Relaxed structures: KTiO3

One point defect at a time was put into KTiO3: Ti vacancy; H interstitial. The perfect cell has 30 atoms. Its lattice was held, and the atoms relaxed.

KTiO3 (Pmm2), relaxed in PBEsol (VASP):
{"group": "Pmm2", "cell": {"a": 3.634, "b": 3.634, "c": 5.581}, "sites": [["K", "1d", 0.5, 0.5, 0.9981], ["O", "1a", 0, 0, 0.1856], ["O", "1b", 0, 0.5, 0.6098], ["O", "1c", 0.5, 0, 0.61], ["Ti", "1a", 0, 0, 0.4939]]}

KTiO3 (started in Pmm2), relaxed in PBE (CP2K):
{"group": "P4mm", "cell": {"a": 3.69, "c": 5.72}, "sites": [["K", "1b", 0.5, 0.5, 0.9982], ["O", "1a", 0, 0, 0.1917], ["O", "2c", 0, 0.5, 0.607], ["Ti", "1a", 0, 0, 0.4936]]}

A neutral H interstitial in KTiO3 (Pmm2), 30-atom cell, relaxed in PBEsol (VASP):
31
Lattice="-3.6342 -3.6342 -5.5812 3.6342 3.6342 -5.5812 7.2684 -3.6342 0" pbc="T T T"
O 7.35 -3.142 -10.04
Ti 3.666 -3.631 -8.399
Ti 7.334 -3.514 -8.334
Ti 3.691 0.001 -8.321
O 0.052 -1.765 -7.991
O 1.834 -3.615 -7.793
O 5.498 -3.635 -7.768
O 3.716 -1.833 -7.693
O 1.877 -0.017 -7.701
O 5.506 0.014 -7.65
O 7.324 -1.8 -7.487
K -1.541 -1.858 -5.759
K 1.646 -5.448 -5.728
K 1.876 -1.831 -5.595
K 5.493 -1.858 -5.504
K 1.879 1.841 -5.48
K 5.449 1.866 -5.539
O 3.678 -0.025 -4.626
H 3.694 -5.153 -4.466
O 3.67 -4.12 -4.458
O 0.078 -3.629 -4.466
O 0.039 -0.043 -4.518
O 7.288 0.028 -4.543
Ti 3.678 -0.001 -2.907
Ti 0.05 -0.014 -2.795
Ti 3.668 -3.724 -2.652
O 3.668 -1.868 -2.366
O 7.302 -1.816 -2.199
O 1.883 -0.006 -2.216
O 5.488 -3.63 -2.132
O 0.027 -1.812 -2.096

A neutral H interstitial in KTiO3 (Pmm2), 30-atom cell, relaxed in PBE (CP2K):
31
Lattice="-3.6904 -3.6904 -5.7199 3.6904 3.6904 -5.7199 7.3807 -3.6904 0" pbc="T T T"
O 7.462 -3.251 -10.275
Ti 3.723 -3.69 -8.605
Ti 7.446 -3.582 -8.56
Ti 3.75 -0.002 -8.54
O 0.056 -1.797 -8.186
O 1.863 -3.679 -7.99
O 5.586 -3.69 -7.978
O 3.763 -1.861 -7.908
O 1.908 -0.007 -7.92
O 5.597 0.007 -7.861
O 7.435 -1.826 -7.718
K 1.68 -5.547 -5.867
K -1.572 -1.895 -5.907
K 1.908 -1.854 -5.738
K 5.582 -1.886 -5.651
K 5.526 1.887 -5.669
K 1.904 1.861 -5.621
O 3.735 -0.029 -4.694
H 3.754 -5.141 -4.558
O 3.727 -4.131 -4.557
O 0.085 -3.689 -4.553
O 0.03 -0.046 -4.59
O 7.401 0.021 -4.616
Ti 3.734 0 -2.969
Ti 0.049 -0.016 -2.861
Ti 3.726 -3.769 -2.712
O 3.727 -1.899 -2.421
O 7.416 -1.847 -2.262
O 1.91 -0.009 -2.282
O 5.566 -3.693 -2.193
O 0.036 -1.846 -2.166
